BaGa3 (P63/mmc)

The starting structure is a calculated one from the Alexandria database (agm002151149).

Method
The geometry is from r2SCAN (our DFT code, 500 eV cutoff) under symmetry constraints. Values from PBEsol (our DFT code) and the machine-learned potential PET-OMat-S follow a separate relaxation.

Computing times, on virtual CPUs of a shared AMD EPYC server
Method | k-points | One run
r2SCAN (our DFT code) | 6×6×8 | 50 s on 1 CPU
r2SCAN (GPAW) | 6×6×8 | not given
PBEsol (our DFT code) | 6×6×8 | 42 s on 1 CPU
r2SCAN+D3(BJ) (our DFT code) | 6×6×8 | 88 s on 2 CPUs
HSE06 (our DFT code) | 6×6×8 | 46 s on 8 CPUs
PET-OMat-S | n/a | under 1 s on 1 CPU
One run is the wall time to compute the 8-atom cell from scratch, at fixed geometry with those k-points, plus any analysis of its bands, orbitals and charges, which differs between methods.

The density of states is a broadened average over interpolated bands, and can be 20% or more from the value at the Fermi level itself.

Structure
The crystal is hexagonal (P63/mmc). Its primitive cell in JSON:
{"lattice_angstrom": [[7.3292, 0.0, 0.0], [-3.6646, 6.3473, 0.0], [0.0, 0.0, 4.4922]], "species": ["Ga", "Ga", "Ga", "Ga", "Ga", "Ga", "Ba", "Ba"], "fractional": [[0.8737, 0.7474, 0.75], [0.1263, 0.2526, 0.25], [0.1263, 0.8737, 0.25], [0.8737, 0.1263, 0.75], [0.2526, 0.1263, 0.75], [0.7474, 0.8737, 0.25], [0.3333, 0.6667, 0.75], [0.6667, 0.3333, 0.25]]}

Properties
Formation energy (eV/atom): r2SCAN gives −0.433, PBEsol gives −0.410, PET-OMat-S gives −0.391
Volume per atom (Å³): r2SCAN gives 26.12, PBEsol gives 24.96, PET-OMat-S gives 26.87
Bulk modulus (GPa): PBEsol gives 40
Density of states at E_F (states/eV per atom): r2SCAN gives 0.57, PBEsol gives 0.56

It has no band gap in r2SCAN, and the states at the Fermi level are mainly Ga p. It has none in HSE06 either.

Stability
At 0 K, PBEsol finds no imaginary vibration at the zone centre, though PET-OMat-S finds almost no stiffness against one strain.